Relaxed structures: HfZrTi2O8

One point defect at a time was put into HfZrTi2O8: Hf-on-Ti antisite (site 1 of 2); Ti interstitial. The perfect cell has 24 atoms. Its lattice was held, and the atoms relaxed.

HfZrTi2O8 (Pm), relaxed in PBE (GPAW):
{"group": "Pm", "cell": {"a": 6.274, "b": 3.932, "c": 9.334, "beta": 90.0}, "sites": [["Hf", "1a", 0.5018, 0, 0.1374], ["O", "1a", 0.2424, 0, 0.2567], ["O", "1a", 0.4984, 0, 0.9118], ["O", "1a", 0.7643, 0, 0.2539], ["O", "1a", 0.9981, 0, 0.577], ["O", "1b", 0.0015, 0.5, 0.4117], ["O", "1b", 0.2578, 0.5, 0.7564], ["O", "1b", 0.5015, 0.5, 0.0776], ["O", "1b", 0.7361, 0.5, 0.7542], ["Ti", "1a", 0.0019, 0, 0.3627], ["Ti", "1b", 0.4981, 0.5, 0.8628], ["Zr", "1b", 0.9981, 0.5, 0.6379]]}

A neutral Hf-on-Ti antisite (site 1 of 2) in HfZrTi2O8 (Pm), 24-atom cell, relaxed in PBE (GPAW):
24
Lattice="-6.2736 3.9315 0.0001 6.2736 3.9315 -0.0001 0.0003 -3.9315 -9.3338" pbc="T T T"
O -3.124 -0.042 -8.556
O 3.15 0.039 -8.556
Ti 3.278 1.964 -8.08
Hf -2.991 1.964 -8.019
O -1.387 -1.967 -7.285
O -1.22 1.964 -7.21
O 1.975 1.964 -6.824
O -4.453 1.964 -6.719
Zr 0.059 -1.967 -5.919
Zr 0.227 1.964 -5.913
O -0.001 0.004 -5.363
O -0.001 3.925 -5.363
O -0.004 1.964 -3.806
O -0.117 5.896 -3.82
Ti -0.151 0.001 -3.387
Ti -0.151 3.927 -3.387
O -1.766 0.028 -2.589
O -1.766 3.901 -2.589
O 1.241 -0.036 -2.228
O 1.241 3.965 -2.228
Hf -3.286 3.915 -1.335
Hf 2.988 3.945 -1.335
O -3.165 1.964 -0.772
O 3.09 1.964 -0.795

A neutral Ti interstitial in HfZrTi2O8 (Pm), 24-atom cell, spin-polarized, relaxed in PBE (GPAW):
25
Lattice="-6.2736 3.9315 0.0001 6.2736 3.9315 -0.0001 0.0003 -3.9315 -9.3338" pbc="T T T"
O -3.446 0.024 -8.623
O 2.828 -0.024 -8.623
Ti -3.382 1.966 -8.119
Ti 2.851 1.966 -8.141
O 1.264 -1.966 -7.285
O 1.27 1.966 -7.256
O 4.311 1.966 -7.063
O -2.042 1.966 -6.93
Zr -0.257 -1.966 -6.079
Zr -0.273 1.966 -6.045
O -0.192 -0.013 -5.497
O -0.192 3.945 -5.497
O -0.066 1.966 -3.964
O -0.012 5.897 -3.867
Ti 0.125 0.05 -3.522
Ti 0.125 3.881 -3.522
O 1.731 0.096 -2.661
O 1.731 3.836 -2.661
O -1.316 0.033 -2.251
O -1.316 3.899 -2.251
Ti -1.034 5.897 -2.102
Hf -3.111 3.909 -1.343
Hf 3.163 3.954 -1.343
O -3.14 1.966 -0.8
O 3.511 1.966 -0.817
